Crystal record: Ca2ZnAuN (P4/mmm)

This crystal was derived from Ca2NiAuN (P4/mmm) by replacing Ni by Zn.

Structure relaxed by r2SCAN in our DFT code. Relaxed separately: the hybrid HSE06 (our DFT code).

Computing times, on virtual CPUs of a shared AMD EPYC server
Method | k-points | One run
r2SCAN (our DFT code) | 7×7×10 | 27 s on 1 CPU
r2SCAN+rVV10 (our DFT code) | 7×7×10 | 25 s on 1 CPU
OFR2 (VASP) | 7×7×10 | not given
HSE06 (our DFT code) | 6×6×8 | 1.8 min on 2 CPUs
One run is the wall time to compute the 5-atom cell from scratch, at fixed geometry with those k-points, plus any analysis of its bands, orbitals and charges, which differs between methods.

The plasma energy is the unscreened one, from the bands' slopes on the Fermi surface, which was sampled on a fine grid of its own, and not on the k-mesh. It is not the plasmon's energy, which is shifted by transitions between bands. Among metals that have been measured, Drude fits to optical data mostly come within 10% of such values for simple and noble metals. They are up to about 40% lower for transition metals and their compounds, and lower still for strongly correlated ones. The mean over directions is a root mean square. Spin-orbit coupling can matter with Au: in tests on metals with 5d elements, it lowered the plasma energy by 5% typically and 17% at most. The product ρλ of resistivity and mean free path follows from the Fermi surface alone, which was sampled on a fine grid of its own, and not on the k-mesh. It assumes one mean free path λ for all electrons, and gives neither ρ nor λ by itself. The smaller it is, the less resistivity a thin film's or wire's surfaces add. As a guide to real films it is rough: among metals that have been measured, fits to resistivity against thickness match it for some, and are larger for most, at times tenfold. The mean over directions is a harmonic one. Spin-orbit coupling can matter with Au: in tests on W and Pt, it raised ρλ by 10 to 25%. HSE06 tends to make a metal's bands too wide and its moments too large, so a GGA is often nearer to measurement.

data_Ca2ZnAuN
_symmetry_space_group_name_H-M 'P4/mmm'
_symmetry_Int_Tables_number 123
_cell_length_a 4.921
_cell_length_b 4.921
_cell_length_c 3.9
_cell_angle_alpha 90
_cell_angle_beta 90
_cell_angle_gamma 90
loop_
_atom_site_label
_atom_site_fract_x
_atom_site_fract_y
_atom_site_fract_z
N1 0 0 0.5
Ca1 0 0.5 0.5
Zn1 0 0 0
Au1 0.5 0.5 0

Property | Method and value
Formation energy (eV/atom) | r2SCAN gives −0.656, HSE06 gives −0.513
Volume per atom (Å³) | r2SCAN gives 18.89, HSE06 gives 19.27
Drude plasma energy (mean over directions), in eV | r2SCAN gives 4.98
Resistivity times mean free path, ρλ (mean over directions), in 10⁻¹⁶ Ω m² | r2SCAN gives 12.3

It has no band gap in r2SCAN. It has none in HSE06 either.

At 0 K, PBEsol in our DFT code finds an imaginary vibration in a supercell of 80 atoms, which may only come from too few k-points, though HSE06 finds no imaginary vibration at the zone centre.